Relaxed structures: AgCu4

Films of AgCu4 were cut with (001), (100), (110) or (101) faces. Each has the bulk's composition, and bare surfaces. The in-plane lattice was held at the bulk's, and all atoms relaxed.

AgCu4 (P4/nmm), relaxed in r2SCAN (doubtful: it relaxed to a cell whose proportions differ from the given one's by over 8%):
{"group": "P4/nmm", "origin": 2, "cell": {"a": 2.802, "c": 16.106}, "sites": [["Ag", "2c", 0.25, 0.25, 0.5673], ["Cu", "2c", 0.25, 0.25, 0.1367], ["Cu", "2c", 0.25, 0.25, 0.3185], ["Cu", "2c", 0.25, 0.25, 0.7723], ["Cu", "2c", 0.25, 0.25, 0.9546]]}

The (001) surface of AgCu4 (P4/nmm), 17.1 Å film, relaxed in PBEsol:
10
Lattice="2.6972 0 0 0 2.6972 0 0 0 27.8809" pbc="T T F"
Ag 0 1.349 6.503
Cu 1.349 0 8.385
Cu 0 1.349 9.985
Cu 1.349 0 11.567
Cu 0 1.349 13.147
Cu 1.349 0 14.734
Cu 0 1.349 16.314
Cu 1.349 0 17.896
Cu 0 1.349 19.496
Ag 1.349 0 21.378

The (001) surface of AgCu4 (P4/nmm), 17.1 Å film, relaxed in r2SCAN (doubtful: this method may have relaxed the cell to another structure than the given one):
10
Lattice="2.8023 0 0 0 2.8023 0 0 0 27.8809" pbc="T T F"
Ag 0 1.401 6.997
Cu 1.401 0 8.797
Cu 0 1.401 10.282
Cu 1.401 0 11.738
Cu 0 1.401 13.208
Cu 1.401 0 14.673
Cu 0 1.401 16.143
Cu 1.401 0 17.599
Cu 0 1.401 19.083
Ag 1.401 0 20.884

The (100) surface of AgCu4 (P4/nmm), 10.8 Å film, relaxed in PBEsol:
40
Lattice="2.6972 0 0 0 17.0883 0 0 0 22.44" pbc="T T F"
Ag 0 10.076 6.335
Cu 0 13.365 6.459
Cu 0 5.645 6.577
Cu 0 2.228 6.701
Cu 0 15.918 6.83
Ag 1.349 7.767 7.454
Cu 1.349 3.989 7.764
Cu 1.349 11.812 7.775
Cu 1.349 0.586 7.923
Cu 1.349 14.404 8.197
Cu 0 5.789 8.975
Cu 0 2.349 9.143
Ag 0 9.885 9.122
Cu 0 16.142 9.372
Cu 0 12.845 9.574
Cu 1.349 4.108 10.28
Ag 1.349 7.685 10.311
Cu 1.349 0.783 10.519
Cu 1.349 14.56 10.755
Cu 1.349 11.317 10.914
Cu 0 5.771 11.526
Cu 0 2.528 11.685
Cu 0 16.305 11.921
Ag 0 9.403 12.129
Cu 0 12.98 12.16
Cu 1.349 4.243 12.866
Cu 1.349 0.947 13.068
Ag 1.349 7.203 13.318
Cu 1.349 14.739 13.297
Cu 1.349 11.299 13.465
Cu 0 2.685 14.243
Cu 0 16.503 14.517
Cu 0 5.276 14.665
Cu 0 13.099 14.676
Ag 0 9.321 14.986
Cu 1.349 1.17 15.61
Cu 1.349 14.86 15.739
Cu 1.349 11.444 15.863
Cu 1.349 3.723 15.981
Ag 1.349 7.012 16.105

The (100) surface of AgCu4 (P4/nmm), 10.8 Å film, relaxed in r2SCAN (doubtful: this method may have relaxed the cell to another structure than the given one):
40
Lattice="2.8023 0 0 0 16.1061 0 0 0 22.44" pbc="T T F"
Ag 0 9.595 6.237
Cu 0 12.48 6.304
Cu 0 5.216 6.431
Cu 0 15.163 6.408
Cu 0 1.861 6.535
Ag 1.401 7.285 7.381
Cu 1.401 3.616 7.607
Cu 1.401 11.155 7.818
Cu 1.401 13.756 7.825
Cu 1.401 0.397 7.879
Cu 0 5.368 8.85
Cu 0 2.136 9.028
Ag 0 9.25 9.116
Cu 0 12.399 9.39
Cu 0 15.087 9.356
Cu 1.401 3.843 10.188
Cu 1.401 0.673 10.45
Ag 1.401 7.074 10.375
Cu 1.401 10.898 10.735
Cu 1.401 13.741 10.857
Cu 0 2.365 11.583
Cu 0 5.208 11.705
Cu 0 15.433 11.99
Ag 0 9.032 12.065
Cu 0 12.263 12.252
Cu 1.401 3.707 13.05
Cu 1.401 1.019 13.084
Ag 1.401 6.856 13.324
Cu 1.401 13.97 13.412
Cu 1.401 10.738 13.59
Cu 0 2.35 14.615
Cu 0 4.952 14.622
Cu 0 15.709 14.561
Cu 0 12.49 14.833
Ag 0 8.821 15.059
Cu 1.401 14.245 15.905
Cu 1.401 0.943 16.032
Cu 1.401 10.89 16.009
Cu 1.401 3.627 16.136
Ag 1.401 6.511 16.203

The (110) surface of AgCu4 (P4/nmm), 7.6 Å film, relaxed in PBEsol:
40
Lattice="17.0883 0 0 0 3.8144 0 0 0 18.7215" pbc="T T F"
Ag 7.418 0.954 6.29
Ag 9.671 2.861 6.29
Cu 0.811 0.954 6.604
Cu 3.997 0.954 6.642
Cu 11.54 0.954 6.597
Cu 14.663 0.954 6.637
Cu 2.426 2.861 6.637
Cu 5.548 2.861 6.597
Cu 13.092 2.861 6.642
Cu 16.277 2.861 6.604
Ag 9.564 0.954 8.321
Ag 7.524 2.861 8.321
Cu 2.394 0.954 8.441
Cu 5.682 0.954 8.4
Cu 16.299 0.954 8.42
Cu 0.789 2.861 8.42
Cu 11.406 2.861 8.4
Cu 14.694 2.861 8.441
Cu 13.044 0.954 8.466
Cu 4.044 2.861 8.466
Cu 0.789 0.954 10.302
Cu 4.044 0.954 10.255
Cu 11.406 0.954 10.321
Cu 14.694 0.954 10.281
Cu 2.394 2.861 10.281
Cu 5.682 2.861 10.321
Cu 13.044 2.861 10.255
Cu 16.299 2.861 10.302
Ag 7.524 0.954 10.4
Ag 9.564 2.861 10.4
Cu 2.426 0.954 12.084
Cu 5.548 0.954 12.125
Cu 13.092 0.954 12.079
Cu 16.277 0.954 12.117
Cu 0.811 2.861 12.117
Cu 3.997 2.861 12.079
Cu 11.54 2.861 12.125
Cu 14.663 2.861 12.084
Ag 9.671 0.954 12.432
Ag 7.418 2.861 12.432

The (110) surface of AgCu4 (P4/nmm), 7.6 Å film, relaxed in r2SCAN (doubtful: this method may have relaxed the cell to another structure than the given one):
40
Lattice="16.1061 0 0 0 3.963 0 0 0 18.7215" pbc="T T F"
Ag 6.911 0.991 6.281
Ag 9.195 2.972 6.281
Cu 0.736 0.991 6.401
Cu 15.37 2.972 6.401
Cu 3.647 0.991 6.477
Cu 11.024 0.991 6.509
Cu 13.895 0.991 6.452
Cu 2.211 2.972 6.452
Cu 5.082 2.972 6.509
Cu 12.459 2.972 6.477
Ag 9.08 0.991 8.314
Ag 7.026 2.972 8.314
Cu 2.161 0.991 8.375
Cu 5.207 0.991 8.365
Cu 12.439 0.991 8.435
Cu 15.393 0.991 8.364
Cu 0.713 2.972 8.364
Cu 3.667 2.972 8.435
Cu 10.899 2.972 8.365
Cu 13.945 2.972 8.375
Cu 3.667 0.991 10.287
Cu 13.945 0.991 10.346
Cu 2.161 2.972 10.346
Cu 12.439 2.972 10.287
Cu 0.713 0.991 10.357
Ag 7.026 0.991 10.407
Cu 10.899 0.991 10.356
Cu 5.207 2.972 10.356
Ag 9.08 2.972 10.407
Cu 15.393 2.972 10.357
Cu 5.082 0.991 12.213
Cu 12.459 0.991 12.245
Cu 3.647 2.972 12.245
Cu 11.024 2.972 12.213
Cu 2.211 0.991 12.269
Cu 15.37 0.991 12.321
Cu 0.736 2.972 12.321
Cu 13.895 2.972 12.269
Ag 9.195 0.991 12.44
Ag 6.911 2.972 12.44

The (101) surface of AgCu4 (P4/nmm), 10.7 Å film, relaxed in PBEsol:
40
Lattice="17.2999 0 0 0 2.6972 0 0 0 23.2645" pbc="T T F"
Cu 5.346 1.349 6.701
Cu 14.743 0 6.856
Ag 9.73 1.349 7.01
Cu 0.628 0 7.329
Cu 3.545 0 7.644
Cu 12.844 1.349 7.675
Ag 7.287 0 7.84
Cu 16.136 1.349 8.303
Cu 11.127 0 8.775
Cu 1.936 1.349 8.853
Cu 5.129 1.349 9.108
Cu 14.232 0 9.281
Ag 9.025 1.349 9.725
Cu 0.151 0 9.905
Cu 3.416 0 10.312
Cu 12.438 1.349 10.341
Ag 6.758 0 10.726
Cu 15.619 1.349 10.853
Cu 10.643 0 11.387
Cu 1.612 1.349 11.384
Cu 13.796 0 11.881
Cu 4.765 1.349 11.878
Cu 17.089 0 12.411
Ag 8.65 1.349 12.539
Cu 2.969 0 12.923
Cu 11.992 1.349 12.953
Cu 15.256 1.349 13.359
Ag 6.383 0 13.54
Cu 1.176 1.349 13.984
Cu 10.279 0 14.156
Cu 13.472 0 14.412
Cu 4.281 1.349 14.489
Cu 16.572 0 14.961
Ag 8.121 1.349 15.424
Cu 2.564 0 15.589
Cu 11.863 1.349 15.621
Cu 14.78 1.349 15.936
Ag 5.678 0 16.254
Cu 0.664 1.349 16.409
Cu 10.062 0 16.563

The (101) surface of AgCu4 (P4/nmm), 10.7 Å film, relaxed in r2SCAN (doubtful: this method may have relaxed the cell to another structure than the given one):
40
Lattice="16.346 0 0 0 2.8023 0 0 0 23.2645" pbc="T T F"
Cu 14.255 0 6.65
Cu 5.137 1.401 6.574
Ag 9.475 1.401 6.932
Cu 0.614 0 7.036
Cu 12.366 1.401 7.434
Cu 3.343 0 7.472
Ag 7.032 0 7.773
Cu 15.359 1.401 8.241
Cu 10.799 0 8.711
Cu 1.754 1.401 8.666
Cu 4.878 1.401 8.965
Cu 13.505 0 9.162
Ag 8.715 1.401 9.716
Cu 0.138 0 9.886
Cu 3.203 0 10.124
Cu 11.872 1.401 10.372
Ag 6.392 0 10.681
Cu 14.716 1.401 10.841
Cu 1.546 1.401 11.287
Cu 10.183 0 11.486
Cu 4.375 1.401 11.779
Cu 13.012 0 11.978
Cu 16.189 0 12.424
Ag 8.166 1.401 12.583
Cu 2.686 0 12.892
Cu 11.356 1.401 13.141
Cu 14.42 1.401 13.379
Ag 5.843 0 13.548
Cu 1.053 1.401 14.103
Cu 9.68 0 14.299
Cu 12.804 0 14.599
Cu 3.76 1.401 14.554
Cu 15.545 0 15.023
Ag 7.526 1.401 15.492
Cu 2.193 0 15.83
Cu 11.215 1.401 15.793
Cu 13.944 1.401 16.229
Ag 5.084 0 16.333
Cu 0.304 1.401 16.615
Cu 9.421 0 16.691
